Crystal record: PdCo3 (Cmmm)

This crystal was derived from IrCo3 (Cmmm; itself made from Co by substitution) by replacing Ir by Pd.

Method
The geometry is from PBE (VASP, 500 eV cutoff) under symmetry constraints. Values from the machine-learned potential MACE-MPA-0 follow a separate relaxation.

Computing times, on virtual CPUs of a shared server
Method | k-points | One run
PBE (VASP) | 10×10×15 | 2.7 min on 2 CPUs
TPSS (VASP) | 10×10×15 | 4.7 min on 6 CPUs
MACE-MPA-0 | n/a | under 1 s on 1 CPU
One run is the wall time to compute the 4-atom cell from scratch, at fixed geometry with those k-points, plus any analysis of its bands, orbitals and charges, which differs between methods.

The density of states is a broadened average over interpolated bands, and can be 20% or more from the value at the Fermi level itself. The Fermi velocity is from interpolated bands, which at times puts it 10 to 20% too low. Bulk PdCo3 was computed with parallel spins. At its relaxed geometry under PBE, the lower of two antiparallel starts ends about 120 meV per magnetic atom higher, and no other order was tried. A review of the runs doubts the density of states, as the average over energy may be far from the value at the Fermi level itself, and can even change the other way.

Structure
The crystal is orthorhombic (Cmmm). Its primitive cell in POSCAR format:
PdCo3
1.0
2.5811 -3.6236 0
2.5811 3.6236 0
0 0 2.603
Co Pd
3 1
Direct
0 0.5 0.5
0.5 0.5 0
0.5 0 0.5
0 0 0

Properties
Property | PBE | MACE-MPA-0
Formation energy (eV/atom) | 0.094 | 0.096
Spin moment per atom (μB) | 1.39 | n/a
Volume per atom (Å³) | 12.17 | 12.22
Bulk modulus (GPa) | n/a | 185
Density of states at E_F (states/eV per atom) | 1.24 | n/a
Mean Fermi velocity (10⁵ m/s) | 2.7 | n/a

It has no band gap in PBE, and the states at the Fermi level are mainly Co d.

Stability
At 0 K, MACE-MPA-0 finds no imaginary vibration in a supercell of 64 atoms. In PBE it is unstable against its elements.